Sc4Co3 (R-3m)

This crystal was built from Sc4Ir3 (R-3m) by replacing Ir by Co.

How was it computed?
We optimised the atoms and lattice with plane-wave r2SCAN, keeping the symmetry. For comparison we relaxed it with the hybrid HSE06, PBEsol and the machine-learned potential SevenNet-0.

Computing times, on virtual CPUs of a shared AMD EPYC server
Method | k-points | One run
r2SCAN | 11×11×11 | 1.9 min on 1 CPU
PBEsol | 11×11×11 | 56 s on 1 CPU
r2SCAN (second run) | 11×11×11 | 87 s on 1 CPU
HSE06 | 9×9×9 | 82 s on 12 CPUs
SevenNet-0 | n/a | under 1 s on 1 CPU
One run is the wall time to compute the 7-atom cell from scratch, at fixed geometry with those k-points, plus any analysis of its bands, orbitals and charges, which differs between methods.

The properties listed below are for a state with no moment on Co. HSE06 tends to make a metal's bands too wide and its moments too large, so a GGA is often nearer to measurement. The density of states is a broadened average over interpolated bands, and can be 20% or more from the value at the Fermi level itself.

What does the calculation predict?
Property | r2SCAN | HSE06 | PBEsol | SevenNet-0
Formation energy (eV/atom) | −0.160 | −0.056 | −0.275 | −0.310
Volume per atom (Å³) | 16.73 | 16.69 | 16.30 | 17.27
Bulk modulus (GPa) | 100 | 102 | 103 | 83
Density of states at E_F (states/eV per atom) | 0.61 | 0.51 | 0.58 | n/a
Shear modulus (GPa) | 40 | 43 | 40 | 27
Debye temperature from elasticity (K) | 365 | 378 | 367 | 306
Highest phonon at Γ (cm⁻¹) | n/a | 282 | 273 | 225

It has no band gap in r2SCAN, and the states at the Fermi level are mainly Sc d and Co d. It has none in HSE06 either.

What is known of its stability?
At 0 K, PBEsol finds no imaginary vibration at the zone centre.

Where are the atoms?
{"space_group": "R-3m (No. 166, hexagonal axes)", "abc_angstrom": [4.354, 4.354, 21.393], "angles": [90, 90, 120], "sites": [["Sc", "6c", 0, 0, 0.1254], ["Sc", "6c", 0, 0, 0.377], ["Co", "3a", 0, 0, 0], ["Co", "6c", 0, 0, 0.254]]}